Relaxed structures: CdZnSeTe

Biaxial strain was applied to CdZnSeTe in the (0001) plane. Positive strain is tensile. Indices refer to the conventional cell of the ordered crystal (P3m1). The atoms and the rest of the lattice relaxed, so that the only stress is the imposed one.

CdZnSeTe (P3m1), relaxed in HSE06 (our DFT code):
{"group": "P3m1", "cell": {"a": 4.331, "c": 14.284}, "sites": [["Cd", "1a", 0, 0, 0.7295], ["Cd", "1c", "2/3", "1/3", 0.0108], ["Se", "1a", 0, 0, 0.445], ["Se", "1c", "2/3", "1/3", 0.6663], ["Te", "1a", 0, 0, 0.9272], ["Te", "1c", "2/3", "1/3", 0.2077], ["Zn", "1a", 0, 0, 0.2718], ["Zn", "1c", "2/3", "1/3", 0.4935]]}

CdZnSeTe (P3m1), relaxed in r2SCAN+D3(BJ)+SOC (our DFT code):
{"group": "P3m1", "cell": {"a": 4.282, "c": 14.203}, "sites": [["Cd", "1a", 0, 0, 0.7293], ["Cd", "1c", "2/3", "1/3", 0.0123], ["Se", "1a", 0, 0, 0.445], ["Se", "1c", "2/3", "1/3", 0.6647], ["Te", "1a", 0, 0, 0.9264], ["Te", "1c", "2/3", "1/3", 0.2087], ["Zn", "1a", 0, 0, 0.2726], ["Zn", "1c", "2/3", "1/3", 0.4928]]}

CdZnSeTe (P3m1), relaxed in B3LYP (VASP):
{"group": "P3m1", "cell": {"a": 4.404, "c": 14.492}, "sites": [["Cd", "1a", 0, 0, 0.7298], ["Cd", "1c", "2/3", "1/3", 0.0101], ["Se", "1a", 0, 0, 0.4444], ["Se", "1c", "2/3", "1/3", 0.6666], ["Te", "1a", 0, 0, 0.9277], ["Te", "1c", "2/3", "1/3", 0.2075], ["Zn", "1a", 0, 0, 0.2712], ["Zn", "1c", "2/3", "1/3", 0.4943]]}

CdZnSeTe (P3m1), relaxed in LDA (SIESTA):
{"group": "P3m1", "cell": {"a": 4.268, "c": 14.075}, "sites": [["Cd", "1a", 0, 0, 0.7298], ["Cd", "1c", "2/3", "1/3", 0.011], ["Se", "1a", 0, 0, 0.4458], ["Se", "1c", "2/3", "1/3", 0.6665], ["Te", "1a", 0, 0, 0.9271], ["Te", "1c", "2/3", "1/3", 0.2074], ["Zn", "1a", 0, 0, 0.2716], ["Zn", "1c", "2/3", "1/3", 0.4925]]}

CdZnSeTe (P3m1), -1.5% biaxial strain in the (0001) plane, relaxed in HSE06 (our DFT code):
{"group": "P3m1", "cell": {"a": 4.266, "c": 14.427}, "sites": [["Cd", "1a", 0, 0, 0.7309], ["Cd", "1c", "2/3", "1/3", 0.0125], ["Se", "1a", 0, 0, 0.4439], ["Se", "1c", "2/3", "1/3", 0.6648], ["Te", "1a", 0, 0, 0.9261], ["Te", "1c", "2/3", "1/3", 0.2069], ["Zn", "1a", 0, 0, 0.2728], ["Zn", "1c", "2/3", "1/3", 0.4938]]}

CdZnSeTe (P3m1), -1.5% biaxial strain in the (0001) plane, relaxed in PBEsol (our DFT code):
{"group": "P3m1", "cell": {"a": 4.212, "c": 14.291}, "sites": [["Cd", "1a", 0, 0, 0.7312], ["Cd", "1c", "2/3", "1/3", 0.0136], ["Se", "1a", 0, 0, 0.4439], ["Se", "1c", "2/3", "1/3", 0.6638], ["Te", "1a", 0, 0, 0.9258], ["Te", "1c", "2/3", "1/3", 0.2074], ["Zn", "1a", 0, 0, 0.273], ["Zn", "1c", "2/3", "1/3", 0.4931]]}

CdZnSeTe (P3m1), -1.5% biaxial strain in the (0001) plane, relaxed in r2SCAN (our DFT code):
{"group": "P3m1", "cell": {"a": 4.247, "c": 14.41}, "sites": [["Cd", "1a", 0, 0, 0.7307], ["Cd", "1c", "2/3", "1/3", 0.0136], ["Se", "1a", 0, 0, 0.4438], ["Se", "1c", "2/3", "1/3", 0.6633], ["Te", "1a", 0, 0, 0.9257], ["Te", "1c", "2/3", "1/3", 0.2079], ["Zn", "1a", 0, 0, 0.2734], ["Zn", "1c", "2/3", "1/3", 0.4934]]}

CdZnSeTe (P3m1), -1.5% biaxial strain in the (0001) plane, relaxed in r2SCAN+D3(BJ)+SOC (our DFT code):
{"group": "P3m1", "cell": {"a": 4.218, "c": 14.349}, "sites": [["Cd", "1a", 0, 0, 0.7308], ["Cd", "1c", "2/3", "1/3", 0.0141], ["Se", "1a", 0, 0, 0.4438], ["Se", "1c", "2/3", "1/3", 0.663], ["Te", "1a", 0, 0, 0.9253], ["Te", "1c", "2/3", "1/3", 0.2078], ["Zn", "1a", 0, 0, 0.2737], ["Zn", "1c", "2/3", "1/3", 0.4931]]}

CdZnSeTe (P3m1), -1.5% biaxial strain in the (0001) plane, relaxed in mBEEF (VASP):
{"group": "P3m1", "cell": {"a": 4.284, "c": 14.389}, "sites": [["Cd", "1a", 0, 0, 0.7308], ["Cd", "1c", "2/3", "1/3", 0.0112], ["Se", "1a", 0, 0, 0.4443], ["Se", "1c", "2/3", "1/3", 0.6649], ["Te", "1a", 0, 0, 0.9262], ["Te", "1c", "2/3", "1/3", 0.2068], ["Zn", "1a", 0, 0, 0.2732], ["Zn", "1c", "2/3", "1/3", 0.4942]]}

CdZnSeTe (P3m1), -1.5% biaxial strain in the (0001) plane, relaxed in B3LYP (VASP):
{"group": "P3m1", "cell": {"a": 4.339, "c": 14.625}, "sites": [["Cd", "1a", 0, 0, 0.7311], ["Cd", "1c", "2/3", "1/3", 0.0118], ["Se", "1a", 0, 0, 0.4435], ["Se", "1c", "2/3", "1/3", 0.6651], ["Te", "1a", 0, 0, 0.9267], ["Te", "1c", "2/3", "1/3", 0.2069], ["Zn", "1a", 0, 0, 0.2722], ["Zn", "1c", "2/3", "1/3", 0.4944]]}

CdZnSeTe (P3m1), -1.5% biaxial strain in the (0001) plane, relaxed in LDA (SIESTA):
{"group": "P3m1", "cell": {"a": 4.204, "c": 14.238}, "sites": [["Cd", "1a", 0, 0, 0.7313], ["Cd", "1c", "2/3", "1/3", 0.0128], ["Se", "1a", 0, 0, 0.4445], ["Se", "1c", "2/3", "1/3", 0.6648], ["Te", "1a", 0, 0, 0.9259], ["Te", "1c", "2/3", "1/3", 0.2064], ["Zn", "1a", 0, 0, 0.2728], ["Zn", "1c", "2/3", "1/3", 0.4931]]}

CdZnSeTe (P3m1), -3% biaxial strain in the (0001) plane, relaxed in HSE06 (our DFT code):
{"group": "P3m1", "cell": {"a": 4.201, "c": 14.572}, "sites": [["Cd", "1a", 0, 0, 0.7323], ["Cd", "1c", "2/3", "1/3", 0.0142], ["Se", "1a", 0, 0, 0.4429], ["Se", "1c", "2/3", "1/3", 0.6632], ["Te", "1a", 0, 0, 0.925], ["Te", "1c", "2/3", "1/3", 0.206], ["Zn", "1a", 0, 0, 0.2739], ["Zn", "1c", "2/3", "1/3", 0.4942]]}

CdZnSeTe (P3m1), -3% biaxial strain in the (0001) plane, relaxed in PBEsol (our DFT code):
{"group": "P3m1", "cell": {"a": 4.148, "c": 14.45}, "sites": [["Cd", "1a", 0, 0, 0.7325], ["Cd", "1c", "2/3", "1/3", 0.0155], ["Se", "1a", 0, 0, 0.4427], ["Se", "1c", "2/3", "1/3", 0.6621], ["Te", "1a", 0, 0, 0.9246], ["Te", "1c", "2/3", "1/3", 0.2065], ["Zn", "1a", 0, 0, 0.2743], ["Zn", "1c", "2/3", "1/3", 0.4935]]}

CdZnSeTe (P3m1), -3% biaxial strain in the (0001) plane, relaxed in r2SCAN (our DFT code):
{"group": "P3m1", "cell": {"a": 4.183, "c": 14.555}, "sites": [["Cd", "1a", 0, 0, 0.7322], ["Cd", "1c", "2/3", "1/3", 0.0153], ["Se", "1a", 0, 0, 0.4427], ["Se", "1c", "2/3", "1/3", 0.6618], ["Te", "1a", 0, 0, 0.9246], ["Te", "1c", "2/3", "1/3", 0.207], ["Zn", "1a", 0, 0, 0.2745], ["Zn", "1c", "2/3", "1/3", 0.4937]]}

CdZnSeTe (P3m1), -3% biaxial strain in the (0001) plane, relaxed in r2SCAN+D3(BJ)+SOC (our DFT code):
{"group": "P3m1", "cell": {"a": 4.154, "c": 14.497}, "sites": [["Cd", "1a", 0, 0, 0.7324], ["Cd", "1c", "2/3", "1/3", 0.0158], ["Se", "1a", 0, 0, 0.4427], ["Se", "1c", "2/3", "1/3", 0.6614], ["Te", "1a", 0, 0, 0.9242], ["Te", "1c", "2/3", "1/3", 0.2069], ["Zn", "1a", 0, 0, 0.2748], ["Zn", "1c", "2/3", "1/3", 0.4936]]}

CdZnSeTe (P3m1), -3% biaxial strain in the (0001) plane, relaxed in B3LYP (VASP):
{"group": "P3m1", "cell": {"a": 4.272, "c": 14.762}, "sites": [["Cd", "1a", 0, 0, 0.7323], ["Cd", "1c", "2/3", "1/3", 0.0135], ["Se", "1a", 0, 0, 0.4426], ["Se", "1c", "2/3", "1/3", 0.6636], ["Te", "1a", 0, 0, 0.9257], ["Te", "1c", "2/3", "1/3", 0.2062], ["Zn", "1a", 0, 0, 0.2732], ["Zn", "1c", "2/3", "1/3", 0.4946]]}

CdZnSeTe (P3m1), -3% biaxial strain in the (0001) plane, relaxed in LDA (SIESTA):
{"group": "P3m1", "cell": {"a": 4.14, "c": 14.408}, "sites": [["Cd", "1a", 0, 0, 0.7328], ["Cd", "1c", "2/3", "1/3", 0.0147], ["Se", "1a", 0, 0, 0.4432], ["Se", "1c", "2/3", "1/3", 0.6631], ["Te", "1a", 0, 0, 0.9247], ["Te", "1c", "2/3", "1/3", 0.2055], ["Zn", "1a", 0, 0, 0.2741], ["Zn", "1c", "2/3", "1/3", 0.4936]]}

CdZnSeTe (P3m1), -4.5% biaxial strain in the (0001) plane, relaxed in HSE06 (our DFT code):
{"group": "P3m1", "cell": {"a": 4.136, "c": 14.719}, "sites": [["Cd", "1a", 0, 0, 0.7338], ["Cd", "1c", "2/3", "1/3", 0.0158], ["Se", "1a", 0, 0, 0.4418], ["Se", "1c", "2/3", "1/3", 0.6617], ["Te", "1a", 0, 0, 0.9239], ["Te", "1c", "2/3", "1/3", 0.205], ["Zn", "1a", 0, 0, 0.275], ["Zn", "1c", "2/3", "1/3", 0.4948]]}

CdZnSeTe (P3m1), -4.5% biaxial strain in the (0001) plane, relaxed in PBEsol (our DFT code):
{"group": "P3m1", "cell": {"a": 4.084, "c": 14.611}, "sites": [["Cd", "1a", 0, 0, 0.7339], ["Cd", "1c", "2/3", "1/3", 0.0172], ["Se", "1a", 0, 0, 0.4415], ["Se", "1c", "2/3", "1/3", 0.6605], ["Te", "1a", 0, 0, 0.9234], ["Te", "1c", "2/3", "1/3", 0.2055], ["Zn", "1a", 0, 0, 0.2756], ["Zn", "1c", "2/3", "1/3", 0.4941]]}

CdZnSeTe (P3m1), -4.5% biaxial strain in the (0001) plane, relaxed in r2SCAN (our DFT code):
{"group": "P3m1", "cell": {"a": 4.118, "c": 14.702}, "sites": [["Cd", "1a", 0, 0, 0.7337], ["Cd", "1c", "2/3", "1/3", 0.0169], ["Se", "1a", 0, 0, 0.4415], ["Se", "1c", "2/3", "1/3", 0.6602], ["Te", "1a", 0, 0, 0.9235], ["Te", "1c", "2/3", "1/3", 0.206], ["Zn", "1a", 0, 0, 0.2756], ["Zn", "1c", "2/3", "1/3", 0.4942]]}

CdZnSeTe (P3m1), -4.5% biaxial strain in the (0001) plane, relaxed in r2SCAN+D3(BJ)+SOC (our DFT code):
{"group": "P3m1", "cell": {"a": 4.09, "c": 14.647}, "sites": [["Cd", "1a", 0, 0, 0.734], ["Cd", "1c", "2/3", "1/3", 0.0174], ["Se", "1a", 0, 0, 0.4415], ["Se", "1c", "2/3", "1/3", 0.6598], ["Te", "1a", 0, 0, 0.9231], ["Te", "1c", "2/3", "1/3", 0.2059], ["Zn", "1a", 0, 0, 0.276], ["Zn", "1c", "2/3", "1/3", 0.4941]]}

CdZnSeTe (P3m1), -4.5% biaxial strain in the (0001) plane, relaxed in B3LYP (VASP):
{"group": "P3m1", "cell": {"a": 4.206, "c": 14.896}, "sites": [["Cd", "1a", 0, 0, 0.7336], ["Cd", "1c", "2/3", "1/3", 0.015], ["Se", "1a", 0, 0, 0.4417], ["Se", "1c", "2/3", "1/3", 0.6622], ["Te", "1a", 0, 0, 0.9246], ["Te", "1c", "2/3", "1/3", 0.2054], ["Zn", "1a", 0, 0, 0.2743], ["Zn", "1c", "2/3", "1/3", 0.4949]]}

CdZnSeTe (P3m1), -4.5% biaxial strain in the (0001) plane, relaxed in LDA (SIESTA):
{"group": "P3m1", "cell": {"a": 4.076, "c": 14.58}, "sites": [["Cd", "1a", 0, 0, 0.7342], ["Cd", "1c", "2/3", "1/3", 0.0165], ["Se", "1a", 0, 0, 0.4419], ["Se", "1c", "2/3", "1/3", 0.6614], ["Te", "1a", 0, 0, 0.9235], ["Te", "1c", "2/3", "1/3", 0.2044], ["Zn", "1a", 0, 0, 0.2756], ["Zn", "1c", "2/3", "1/3", 0.4943]]}

CdZnSeTe (P3m1), -4.5% biaxial strain in the (0001) plane, other dimensions held, relaxed in HSE06 (our DFT code):
{"group": "P3m1", "cell": {"a": 4.136, "c": 14.285}, "sites": [["Cd", "1a", 0, 0, 0.7323], ["Cd", "1c", "2/3", "1/3", 0.015], ["Se", "1a", 0, 0, 0.4435], ["Se", "1c", "2/3", "1/3", 0.6627], ["Te", "1a", 0, 0, 0.9245], ["Te", "1c", "2/3", "1/3", 0.2063], ["Zn", "1a", 0, 0, 0.2742], ["Zn", "1c", "2/3", "1/3", 0.4933]]}

CdZnSeTe (P3m1), -4.5% biaxial strain in the (0001) plane, other dimensions held, relaxed in PBEsol (our DFT code):
{"group": "P3m1", "cell": {"a": 4.084, "c": 14.143}, "sites": [["Cd", "1a", 0, 0, 0.7325], ["Cd", "1c", "2/3", "1/3", 0.0161], ["Se", "1a", 0, 0, 0.4435], ["Se", "1c", "2/3", "1/3", 0.6617], ["Te", "1a", 0, 0, 0.9241], ["Te", "1c", "2/3", "1/3", 0.2068], ["Zn", "1a", 0, 0, 0.2745], ["Zn", "1c", "2/3", "1/3", 0.4925]]}

CdZnSeTe (P3m1), -4.5% biaxial strain in the (0001) plane, other dimensions held, relaxed in r2SCAN (our DFT code):
{"group": "P3m1", "cell": {"a": 4.118, "c": 14.266}, "sites": [["Cd", "1a", 0, 0, 0.7322], ["Cd", "1c", "2/3", "1/3", 0.0161], ["Se", "1a", 0, 0, 0.4433], ["Se", "1c", "2/3", "1/3", 0.6613], ["Te", "1a", 0, 0, 0.9241], ["Te", "1c", "2/3", "1/3", 0.2073], ["Zn", "1a", 0, 0, 0.2748], ["Zn", "1c", "2/3", "1/3", 0.4928]]}

CdZnSeTe (P3m1), -4.5% biaxial strain in the (0001) plane, other dimensions held, relaxed in r2SCAN+D3(BJ)+SOC (our DFT code):
{"group": "P3m1", "cell": {"a": 4.09, "c": 14.203}, "sites": [["Cd", "1a", 0, 0, 0.7324], ["Cd", "1c", "2/3", "1/3", 0.0166], ["Se", "1a", 0, 0, 0.4433], ["Se", "1c", "2/3", "1/3", 0.6609], ["Te", "1a", 0, 0, 0.9237], ["Te", "1c", "2/3", "1/3", 0.2072], ["Zn", "1a", 0, 0, 0.2751], ["Zn", "1c", "2/3", "1/3", 0.4925]]}

CdZnSeTe (P3m1), -4.5% biaxial strain in the (0001) plane, other dimensions held, relaxed in B3LYP (VASP):
{"group": "P3m1", "cell": {"a": 4.206, "c": 14.492}, "sites": [["Cd", "1a", 0, 0, 0.7324], ["Cd", "1c", "2/3", "1/3", 0.0143], ["Se", "1a", 0, 0, 0.443], ["Se", "1c", "2/3", "1/3", 0.6631], ["Te", "1a", 0, 0, 0.9251], ["Te", "1c", "2/3", "1/3", 0.2064], ["Zn", "1a", 0, 0, 0.2735], ["Zn", "1c", "2/3", "1/3", 0.4938]]}

CdZnSeTe (P3m1), -4.5% biaxial strain in the (0001) plane, other dimensions held, relaxed in LDA (SIESTA):
{"group": "P3m1", "cell": {"a": 4.076, "c": 14.076}, "sites": [["Cd", "1a", 0, 0, 0.7327], ["Cd", "1c", "2/3", "1/3", 0.0152], ["Se", "1a", 0, 0, 0.444], ["Se", "1c", "2/3", "1/3", 0.6627], ["Te", "1a", 0, 0, 0.9243], ["Te", "1c", "2/3", "1/3", 0.206], ["Zn", "1a", 0, 0, 0.2742], ["Zn", "1c", "2/3", "1/3", 0.4926]]}
